Relaxed structures: MnBi2S4

Sheets with different numbers of (0001) layers were taken from layered MnBi2S4, stacked as in the bulk. Indices refer to the conventional cell of the ordered crystal (R-3m). Each sheet stands free in vacuum, and its atoms and in-plane lattice relaxed.

A sheet of MnBi2S4 (R-3m), 1 layer, spin-polarized, relaxed in rev-vdW-DF2 (VASP):
7
Lattice="3.9087 0 0 -1.9544 3.3851 0 0 0 22.6012" pbc="T T F"
S 0 0 6.486
Bi 0 2.257 7.99
S 1.954 1.128 9.971
Mn 0 0 11.301
S 0 2.257 12.63
Bi 1.954 1.128 14.611
S 0 0 16.115

A sheet of MnBi2S4 (R-3m), 2 layers, spin-polarized, relaxed in rev-vdW-DF2 (VASP):
14
Lattice="3.9123 0 0 -1.9562 3.3882 0 0 0 34.9152" pbc="T T F"
S 0 0 6.466
Bi 0 2.259 7.968
S 1.956 1.129 9.948
Mn 0 0 11.276
S 0 2.259 12.605
Bi 1.956 1.129 14.582
S 0 0 16.089
S 0 2.259 18.827
Bi 1.956 1.129 20.333
S 0 0 22.311
Mn 0 2.259 23.639
S 1.956 1.129 24.968
Bi 0 0 26.947
S 0 2.259 28.449
